Computed properties of Cs4H4TeSSe2 (Cm)

This crystal was modelled from Cs2H2SSe (P1) by replacing 50% of the S by Te in an ordered pattern.

PBEsol: plane-wave DFT (our DFT code), gave the structure
HSE06: hybrid DFT (our DFT code), relaxed for itself

Computing times, on virtual CPUs of a shared AMD EPYC server
Method | k-points | One run
PBEsol (our DFT code) | 4×4×4 | 57 s on 1 CPU
r2SCAN (our DFT code) | 4×4×4 | 71 s on 1 CPU
rMS-RPBEl (VASP) | 4×4×4 | not given
DD-RSH-CAM (VASP) | 2×2×2 | not given
HSE06 (our DFT code) | 2×2×2 | 66 s on 1 CPU
One run is the wall time to compute the 12-atom cell from scratch, at fixed geometry with those k-points, plus any analysis of its bands, orbitals and charges, which differs between methods. One run of DD-RSH-CAM (VASP) leaves out the run for its permittivity. Semilocal runs correct the energies, forces and stresses of HSE06 (our DFT code) for a coarse k-mesh, and a single run's time leaves them out.

Spin-orbit coupling is left out of the properties listed below, though the crystal holds Te. The formation energy's elemental references include the S8 molecule. The HSE06 k-mesh is coarse, which can put its gap about 0.05 eV off.

The crystal is monoclinic (Cm). Its primitive cell in extended XYZ format, in Å:
12
Lattice="-4.6457 5.8396 -0.0592 4.6545 5.8327 -0.0503 3.3145 -0.0708 -7.2825" pbc="T T T"
H -2.023 5.693 -2.932
H 2.627 5.876 -2.929
H -1.392 2.883 -1.266
H -1.103 8.725 -0.69
Te 2.039 8.728 -0.167
S 2.273 2.891 -0.135
Se -0.773 5.699 -3.732
Se 3.878 5.853 -3.729
Cs 4.566 5.956 -0.086
Cs -0.085 5.664 -0.088
Cs 1.447 8.692 -4.032
Cs 1.588 2.859 -3.564

At 0 K, PBEsol finds a vibration that is very soft or unstable, though HSE06 finds no imaginary vibration at the zone centre.

Band gap (eV): PBEsol gives 2.59, HSE06 gives 3.59
Formation energy (eV/atom): PBEsol gives −0.692, HSE06 gives −0.770
Volume per atom (Å³): PBEsol gives 32.96, HSE06 gives 36.06
Bulk modulus (GPa): PBEsol gives 9, HSE06 gives 9

In PBEsol the gap is direct in this ordered cell; the valence edge is mainly Te p and Se p. rMS-RPBEl in the program VASP disagrees on the volume per atom, giving 41.59 Å³. The hybrid DD-RSH-CAM in the program VASP disagrees on the band gap, giving 5.06 eV. Local-orbital LDA in the program CP2K has no result, as its relaxation didn't settle in 14 steps.